Relaxed structures: PbSnCl4

In a sheet of PbSnCl4, a fraction x of the Pb atoms was replaced by Cd. Every composition used one cell of 12 atoms with 2 of these sites, and the atoms and the in-plane lattice relaxed.

A sheet of CdPbSn2Cl8, relaxed in PBE (VASP):
12
Lattice="4.2178 -7.3059 0 4.2178 7.3059 0 0 0 15.9369" pbc="T T F"
Cl 4.218 -2.471 6.421
Cl 1.951 1.157 6.511
Cl 6.485 1.157 6.511
Cl 4.218 5.019 6.524
Sn 2.109 -3.653 7.968
Cd 0 0 7.968
Pb 4.218 0 7.968
Sn 2.109 3.653 7.968
Cl 4.218 -5.019 9.413
Cl 1.951 -1.157 9.425
Cl 6.485 -1.157 9.425
Cl 4.218 2.471 9.515

A sheet of CdSnCl4, relaxed in PBE (VASP):
12
Lattice="4.0567 -7.1674 0 4.0567 7.1674 0 0 0 15.8751" pbc="T T F"
Cl 4.057 -2.213 6.441
Cl 4.057 4.955 6.441
Cl 2.028 1.08 6.507
Cl 6.085 1.08 6.507
Sn 2.028 -3.584 7.938
Cd 0 0 7.938
Cd 4.057 0 7.938
Sn 2.028 3.584 7.938
Cl 4.057 -4.955 9.435
Cl 2.028 -1.08 9.368
Cl 6.085 -1.08 9.368
Cl 4.057 2.213 9.435
